Relaxed structures: Al3BP4

In Al3BP4, every Al atom was replaced by Sc or In. Each began in the structure of Al3BP4, and the atoms and the lattice relaxed within its symmetry.

Al3BP4 (R3m), relaxed in r2SCAN (VASP):
{"group": "R3m", "cell": {"a": 3.714, "c": 36.862}, "sites": [["Al", "3a", 0, 0, 0.5043], ["Al", "3a", 0, 0, 0.7501], ["Al", "3a", 0, 0, 0.9959], ["B", "3a", 0, 0, 0.252], ["P", "3a", 0, 0, 0.0598], ["P", "3a", 0, 0, 0.3054], ["P", "3a", 0, 0, 0.5685], ["P", "3a", 0, 0, 0.814]]}

Sc3BP4 (R3m), unstable to distortion according to a learned potential, relaxed in r2SCAN (VASP):
{"group": "R3m", "cell": {"a": 3.831, "c": 41.566}, "sites": [["B", "3a", 0, 0, 0.7472], ["P", "3a", 0, 0, 0.1864], ["P", "3a", 0, 0, 0.4292], ["P", "3a", 0, 0, 0.6997], ["P", "3a", 0, 0, 0.9427], ["Sc", "3a", 0, 0, 0.0046], ["Sc", "3a", 0, 0, 0.2482], ["Sc", "3a", 0, 0, 0.4921]]}

Sc3BP4 (R3m), unstable to distortion according to a learned potential, relaxed in PBEsol (VASP):
{"group": "R3m", "cell": {"a": 3.737, "c": 41.849}, "sites": [["B", "3a", 0, 0, 0.7478], ["P", "3a", 0, 0, 0.1866], ["P", "3a", 0, 0, 0.4289], ["P", "3a", 0, 0, 0.7006], ["P", "3a", 0, 0, 0.9431], ["Sc", "3a", 0, 0, 0.0041], ["Sc", "3a", 0, 0, 0.2476], ["Sc", "3a", 0, 0, 0.4912]]}

In3BP4 (R3m), unstable to distortion according to a learned potential, relaxed in r2SCAN (VASP):
{"group": "R3m", "cell": {"a": 3.963, "c": 39.307}, "sites": [["B", "3a", 0, 0, 0.2531], ["In", "3a", 0, 0, 0.5064], ["In", "3a", 0, 0, 0.7503], ["In", "3a", 0, 0, 0.9942], ["P", "3a", 0, 0, 0.0582], ["P", "3a", 0, 0, 0.3023], ["P", "3a", 0, 0, 0.5711], ["P", "3a", 0, 0, 0.8144]]}

Sc3BP4 (R3m), held on the lattice of Al3BP4, relaxed in r2SCAN (VASP):
{"group": "R3m", "cell": {"a": 3.714, "c": 36.863}, "sites": [["B", "3a", 0, 0, 0.2498], ["P", "3a", 0, 0, 0.0589], ["P", "3a", 0, 0, 0.3009], ["P", "3a", 0, 0, 0.5714], ["P", "3a", 0, 0, 0.8148], ["Sc", "3a", 0, 0, 0.507], ["Sc", "3a", 0, 0, 0.7516], ["Sc", "3a", 0, 0, 0.9956]]}

Sc3BP4 (R3m), held on the lattice of Al3BP4, relaxed in PBEsol (VASP):
{"group": "R3m", "cell": {"a": 3.701, "c": 36.926}, "sites": [["B", "3a", 0, 0, 0.2492], ["P", "3a", 0, 0, 0.0589], ["P", "3a", 0, 0, 0.3005], ["P", "3a", 0, 0, 0.5716], ["P", "3a", 0, 0, 0.8148], ["Sc", "3a", 0, 0, 0.5074], ["Sc", "3a", 0, 0, 0.7518], ["Sc", "3a", 0, 0, 0.9958]]}
